Trigonal Ba4GeSeTe4 from first principles

Ba4GeSeTe4 was derived from Pb4GeSeTe4 (R3m; itself made from Sn4GeSeTe4 by substitution) by replacing Pb by Ba.

How was it computed?
The geometry is from PBEsol (VASP, 500 eV cutoff) under symmetry constraints. Single-point runs followed with the hybrid PBE0 (VASP). Values from the machine-learned potential MACE-MPA-0 follow a separate relaxation.

Computing times, on virtual CPUs of a shared server
Method | k-points | One run
PBEsol (VASP) | 6×6×6 | 2.7 min on 4 CPUs
rSCAN (VASP) | 6×6×6 | 13 min on 6 CPUs
PBE0 (VASP) | 4×4×4 | 21 min on 16 CPUs
MACE-MPA-0 | n/a | 2.2 s on 1 CPU
One run is the wall time to compute the 10-atom cell from scratch, at fixed geometry with those k-points, plus any analysis of its bands, orbitals and charges, which differs between methods.

A machine-learned potential finds that this structure, once disturbed, distorts and gains at least 26 meV per atom. Spin-orbit coupling is left out of the properties listed below, though the crystal holds Te.

Where are the atoms?
data_Ba4GeSeTe4
_symmetry_space_group_name_H-M 'R3m'
_symmetry_Int_Tables_number 160
_cell_length_a 4.758
_cell_length_b 4.758
_cell_length_c 57.424
_cell_angle_alpha 90
_cell_angle_beta 90
_cell_angle_gamma 120
loop_
_atom_site_label
_atom_site_fract_x
_atom_site_fract_y
_atom_site_fract_z
Ge1 0 0 0.0031
Se1 0 0 0.693
Te1 0 0 0.0934
Te2 0 0 0.4992
Te3 0 0 0.9051
Te4 0 0 0.3113
Ba1 0 0 0.3899
Ba2 0 0 0.7958
Ba3 0 0 0.2016
Ba4 0 0 0.6075

What does the calculation predict?
Property | Method and value
Band gap (eV) | PBEsol gives 0.73, PBE0 gives 2.00
Formation energy (eV/atom) | PBEsol gives −1.389, MACE-MPA-0 gives −1.432
Volume per atom (Å³) | PBEsol gives 37.53, MACE-MPA-0 gives 39.34
Harmonic-mean electron mass (m_e) | PBEsol gives 0.354

In PBEsol the gap is nearly direct; the valence edge is mainly Te p and Se p; the conduction edge is mainly Ge p.

What is known of its stability?
At 0 K, MACE-MPA-0 finds it unstable, with imaginary vibration at the zone centre (down to 77i cm⁻¹).